Tetragonal Cs2AsF5 from first principles

The starting structure is a calculated one from the Alexandria database (agm003469394).

HSE06: hybrid DFT (our DFT code), gave the structure
G0W0@LDA: many-body GW (ABINIT), at the HSE06 geometry
r2SCAN: meta-GGA DFT (our DFT code), relaxed for itself

Computing times, on virtual CPUs of a shared AMD EPYC server
Method | k-points | One run
HSE06 (our DFT code) | 5×5×5 | 77 s on 2 CPUs
r2SCAN (our DFT code) | 5×5×5 | 34 s on 1 CPU
rSCAN (GPAW) | 5×5×5 | not given
SCAN+rVV10 (VASP) | 5×5×5 | not given
DD-PBE0 (VASP) | 3×3×3 | not given
G0W0@LDA (ABINIT) | 2×2×2 | not given
QSGW (VASP) | 2×2×2 | not given
G0W0+BSE (VASP) | 5×5×5 | not given
One run is the wall time to compute the 8-atom cell from scratch, at fixed geometry with those k-points, plus any analysis of its bands, orbitals and charges, which differs between methods. One run of DD-PBE0 (VASP) leaves out the run for its permittivity. The time of a method with +BSE in its name includes its semilocal bands and screening, but not the run whose gap it borrows.

The G0W0@LDA gap is rough, as its k-mesh is coarse.

The crystal is tetragonal (I4mm). Its primitive cell in fractional coordinates:
a, b, c = 6.342, 6.342, 6.342 Å; α, β, γ = 116.05°, 116.05°, 96.99°
F 0.5572 0.5572 0
F 0.9465 0.5374 0
F 0.9465 0.9465 0.4091
F 0.5374 0.9465 0
F 0.5374 0.5374 0.5909
As 0.7674 0.7674 0
Cs 0.4997 0.9997 0.5
Cs 0.9997 0.4997 0.5

As has 5 F at 1.77 to 1.95 Å.

Property | Method and value
Band gap (eV) | HSE06 gives 6.05, G0W0@LDA gives 7.60, r2SCAN gives 5.26
Formation energy (eV/atom) | HSE06 gives −2.565, r2SCAN gives −2.678
Volume per atom (Å³) | HSE06 gives 23.70, r2SCAN gives 22.67
Harmonic-mean electron mass (m_e) | r2SCAN gives 1.527

QSGW tends to overestimate gaps. The self-consistent QSGW in the program VASP gives a band gap of 8.77 eV. Local-orbital LDA in the program SIESTA disagrees on the volume per atom, giving 19.74 Å³. LDA in our DFT code disagrees on the volume per atom, giving 20.37 Å³. Excitons were added by the Bethe-Salpeter equation (G0W0+BSE, in VASP), on PBEsol bands moved rigidly to the gap of G0W0@LDA. In tests, such excitons' binding energies lay up to 35% above those of published calculations. The ions are held still. In a polar crystal their screening weakens the real binding, at times severalfold if it is well under 1 eV. The equation's k-mesh and limited bands can put its refractive index 5% off, or 10% near the absorption edge. Too narrow a borrowed gap puts the excitons too low by as much, and an index too high. In G0W0+BSE, the lowest direct exciton's binding energy is 2.22 eV, the lowest bright exciton's energy is 5.42 eV and the mean refractive index at 589 nm is 1.52. The binding energy counts from the smallest direct gap, and that exciton is bright.

At 0 K, HSE06 finds no imaginary vibration at the zone centre.